Trigonal LaInSi2 from first principles

This crystal was derived from LaAlSi2 (P-3m1) by replacing Al by In.

The geometry is from r2SCAN (our DFT code, 500 eV cutoff) under symmetry constraints. Single-point runs followed with RPA@r2SCAN (VASP). Values from the hybrid HSE06 (our DFT code) and PBEsol (our DFT code) follow a separate relaxation.

Computing times, on virtual CPUs of a shared AMD EPYC server
Method | k-points | One run
r2SCAN (our DFT code) | 11×11×4 | 54 s on 1 CPU
r2SCAN (VASP) | 11×11×4 | not given
PBEsol (our DFT code) | 11×11×4 | 34 s on 1 CPU
SCAN (VASP) | 11×11×4 | not given
HSE06 (our DFT code) | 9×9×3 | 44 s on 6 CPUs
RPA@r2SCAN (VASP) | n/a | not given
One run is the wall time to compute the 8-atom cell from scratch, at fixed geometry with those k-points, plus any analysis of its bands, orbitals and charges, which differs between methods. The RPA's time for a cell covers about twenty starts of its program, on the primitive cell and several k-meshes, which count as one run.

The RPA's numerical error is about 5 meV per atom in a crystal with a clear gap and 15 in one without, or at times three times that, so it doesn't resolve smaller differences. HSE06 tends to make a metal's bands too wide and its moments too large, so a GGA is often nearer to measurement. The density of states is a broadened average over interpolated bands, and can be 20% or more from the value at the Fermi level itself.

The crystal is trigonal (P-3m1). Its primitive cell in extended XYZ format, in Å:
8
Lattice="4.3167 0 0 -2.1583 3.7383 0 0 0 11.7861" pbc="T T T"
In 0 2.492 4.846
In 2.158 1.246 6.94
Si 0 2.492 0.08
Si 2.158 1.246 11.706
Si 0 2.492 7.757
Si 2.158 1.246 4.029
La 0 0 2.04
La 0 0 9.746

Property | r2SCAN | HSE06 | PBEsol | RPA@r2SCAN
Formation energy (eV/atom) | −0.454 | −0.440 | −0.430 | −0.362
Volume per atom (Å³) | 23.77 | 23.56 | 22.89 | n/a
Bulk modulus (GPa) | n/a | 70 | 72 | n/a
Density of states at E_F (states/eV per atom) | 0.27 | 0.22 | 0.29 | n/a
Shear modulus (GPa) | n/a | 37 | 34 | n/a
Debye temperature from elasticity (K) | n/a | 300 | 289 | n/a
Highest phonon at Γ (cm⁻¹) | 308 | 314 | 311 | n/a

It has no band gap in r2SCAN, and the states at the Fermi level are mainly La d and Si p. It has none in HSE06 either.

At 0 K, r2SCAN finds no imaginary vibration at the zone centre.